Relaxed structures: MgTiIrGa

In MgTiIrGa, a fraction x of the Ti atoms was replaced by Hf. Every composition used one cell of 12 atoms with 3 of these sites, and the atoms and the lattice relaxed.

Mg3HfTi2Ir3Ga3 (Imm2), relaxed in PBEsol (our DFT code):
{"group": "Imm2", "cell": {"a": 4.407, "b": 13.21, "c": 6.254}, "sites": [["Ga", "2b", 0, 0.5, 0.7521], ["Ga", "4d", 0, 0.1631, 0.7485], ["Hf", "2b", 0, 0.5, 0.2493], ["Ir", "2a", 0, 0, 0.4905], ["Ir", "4d", 0, 0.3305, 0.5045], ["Mg", "2a", 0, 0, 0.018], ["Mg", "4d", 0, 0.3282, 0.9911], ["Ti", "4d", 0, 0.1682, 0.2509]]}

Mg3HfTi2Ir3Ga3 (Imm2), relaxed in r2SCAN (our DFT code):
{"group": "Imm2", "cell": {"a": 4.425, "b": 13.263, "c": 6.276}, "sites": [["Ga", "2b", 0, 0.5, 0.7521], ["Ga", "4d", 0, 0.1632, 0.7486], ["Hf", "2b", 0, 0.5, 0.2493], ["Ir", "2a", 0, 0, 0.4903], ["Ir", "4d", 0, 0.3304, 0.5046], ["Mg", "2a", 0, 0, 0.018], ["Mg", "4d", 0, 0.3283, 0.9911], ["Ti", "4d", 0, 0.1682, 0.2509]]}

Mg3HfTi2Ir3Ga3 (Imm2), relaxed in TM (VASP):
{"group": "Imm2", "cell": {"a": 4.406, "b": 13.206, "c": 6.255}, "sites": [["Ga", "2b", 0, 0.5, 0.7544], ["Ga", "4d", 0, 0.1626, 0.7477], ["Hf", "2b", 0, 0.5, 0.2495], ["Ir", "2a", 0, 0, 0.4911], ["Ir", "4d", 0, 0.3308, 0.5042], ["Mg", "2a", 0, 0, 0.0177], ["Mg", "4d", 0, 0.3281, 0.9911], ["Ti", "4d", 0, 0.1681, 0.2506]]}

Mg3Hf2TiIr3Ga3 (Imm2), relaxed in PBEsol (our DFT code):
{"group": "Imm2", "cell": {"a": 4.446, "b": 13.328, "c": 6.312}, "sites": [["Ga", "2b", 0, 0.5, 0.7465], ["Ga", "4d", 0, 0.1712, 0.7512], ["Hf", "4d", 0, 0.1651, 0.2492], ["Ir", "2a", 0, 0, 0.5101], ["Ir", "4d", 0, 0.3365, 0.4943], ["Mg", "2a", 0, 0, 0.98], ["Mg", "4d", 0, 0.3399, 0.0106], ["Ti", "2b", 0, 0.5, 0.253]]}

MgHfIrGa (F-43m), relaxed in HSE06 (our DFT code):
{"group": "F-43m", "cell": {"a": 6.372}, "sites": [["Ga", "4a", 0, 0, 0], ["Hf", "4b", 0, 0, 0.5], ["Ir", "4c", 0.25, 0.25, 0.25], ["Mg", "4d", 0.25, 0.25, 0.75]]}

MgHfIrGa (started in F-43m), relaxed in PBEsol (our DFT code):
{"group": "I-4m2", "cell": {"a": 4.489, "c": 6.346}, "sites": [["Ga", "2c", 0, 0.5, 0.25], ["Hf", "2d", 0, 0.5, 0.75], ["Ir", "2b", 0, 0, 0.5], ["Mg", "2a", 0, 0, 0]]}

MgHfIrGa (started in F-43m), relaxed in TM (VASP):
{"group": "Imm2", "cell": {"a": 4.481, "b": 4.481, "c": 6.352}, "sites": [["Ga", "2b", 0, 0.5, 0.7499], ["Hf", "2b", 0, 0.5, 0.2501], ["Ir", "2a", 0, 0, 0.5], ["Mg", "2a", 0, 0, 0.0001]]}
